Relaxed structures: ZrAgTeSe

Hydrostatic pressure was applied to ZrAgTeSe. The atoms and the lattice relaxed at each pressure.

ZrAgTeSe (R3m), at 2 GPa, relaxed in PBEsol (VASP):
{"group": "R3m", "cell": {"a": 3.738, "c": 22.031}, "sites": [["Ag", "3a", 0, 0, 0.9948], ["Se", "3a", 0, 0, 0.2471], ["Te", "3a", 0, 0, 0.7521], ["Zr", "3a", 0, 0, 0.5059]]}

ZrAgTeSe (R3m), at 4 GPa, relaxed in PBEsol (VASP):
{"group": "R3m", "cell": {"a": 3.7, "c": 21.972}, "sites": [["Ag", "3a", 0, 0, 0.0052], ["Se", "3a", 0, 0, 0.7524], ["Te", "3a", 0, 0, 0.2483], ["Zr", "3a", 0, 0, 0.4941]]}

ZrAgTeSe (R3m), at 6 GPa, relaxed in PBEsol (VASP):
{"group": "R3m", "cell": {"a": 3.66, "c": 21.962}, "sites": [["Ag", "3a", 0, 0, 0.9948], ["Se", "3a", 0, 0, 0.248], ["Te", "3a", 0, 0, 0.7513], ["Zr", "3a", 0, 0, 0.5059]]}

ZrAgTeSe (R3m), at 8 GPa, relaxed in PBEsol (VASP):
{"group": "R3m", "cell": {"a": 3.625, "c": 21.952}, "sites": [["Ag", "3a", 0, 0, 0.0053], ["Se", "3a", 0, 0, 0.7517], ["Te", "3a", 0, 0, 0.249], ["Zr", "3a", 0, 0, 0.4941]]}
